Relaxed structures: La2TiN2Se2

In La2TiN2Se2, every Se atom was replaced by S or Te. Each began in the structure of La2TiN2Se2, and the atoms and the lattice relaxed within its symmetry.

La2TiN2Se2 (I4/mmm), relaxed in r2SCAN (VASP):
{"group": "I4/mmm", "cell": {"a": 4.131, "c": 15.469}, "sites": [["La", "4e", 0, 0, 0.3885], ["N", "4c", 0, 0.5, 0], ["Se", "4e", 0, 0, 0.1744], ["Ti", "2a", 0, 0, 0]]}

La2TiN2Se2 (I4/mmm), relaxed in SCAN+rVV10 (VASP):
{"group": "I4/mmm", "cell": {"a": 4.121, "c": 15.365}, "sites": [["La", "4e", 0, 0, 0.3882], ["N", "4c", 0, 0.5, 0], ["Se", "4e", 0, 0, 0.175], ["Ti", "2a", 0, 0, 0]]}

La2TiN2S2 (I4/mmm), relaxed in PBEsol (VASP):
{"group": "I4/mmm", "cell": {"a": 4.056, "c": 14.466}, "sites": [["La", "4e", 0, 0, 0.3817], ["N", "4c", 0, 0.5, 0], ["S", "4e", 0, 0, 0.1745], ["Ti", "2a", 0, 0, 0]]}

La2TiN2S2 (I4/mmm), relaxed in SCAN+rVV10 (VASP):
{"group": "I4/mmm", "cell": {"a": 4.081, "c": 14.651}, "sites": [["La", "4e", 0, 0, 0.3819], ["N", "4c", 0, 0.5, 0], ["S", "4e", 0, 0, 0.1737], ["Ti", "2a", 0, 0, 0]]}

La2TiN2Te2 (I4/mmm), relaxed in PBEsol (VASP):
{"group": "I4/mmm", "cell": {"a": 4.148, "c": 16.64}, "sites": [["La", "4e", 0, 0, 0.4003], ["N", "4c", 0, 0.5, 0], ["Te", "4e", 0, 0, 0.1781], ["Ti", "2a", 0, 0, 0]]}

La2TiN2Te2 (I4/mmm), relaxed in SCAN+rVV10 (VASP):
{"group": "I4/mmm", "cell": {"a": 4.176, "c": 17.134}, "sites": [["La", "4e", 0, 0, 0.4018], ["N", "4c", 0, 0.5, 0], ["Te", "4e", 0, 0, 0.1745], ["Ti", "2a", 0, 0, 0]]}

La2TiN2Te2 (I4/mmm), held on the lattice of La2TiN2Se2, relaxed in r2SCAN (VASP):
{"group": "I4/mmm", "cell": {"a": 4.131, "c": 15.477}, "sites": [["La", "4e", 0, 0, 0.395], ["N", "4c", 0, 0.5, 0], ["Te", "4e", 0, 0, 0.1826], ["Ti", "2a", 0, 0, 0]]}

La2TiN2Te2 (I4/mmm), held on the lattice of La2TiN2Se2, relaxed in PBEsol (VASP):
{"group": "I4/mmm", "cell": {"a": 4.096, "c": 15.153}, "sites": [["La", "4e", 0, 0, 0.3953], ["N", "4c", 0, 0.5, 0], ["Te", "4e", 0, 0, 0.1844], ["Ti", "2a", 0, 0, 0]]}

La2TiN2Te2 (I4/mmm), held on the lattice of La2TiN2Se2, relaxed in SCAN+rVV10 (VASP):
{"group": "I4/mmm", "cell": {"a": 4.121, "c": 15.366}, "sites": [["La", "4e", 0, 0, 0.395], ["N", "4c", 0, 0.5, 0], ["Te", "4e", 0, 0, 0.1833], ["Ti", "2a", 0, 0, 0]]}
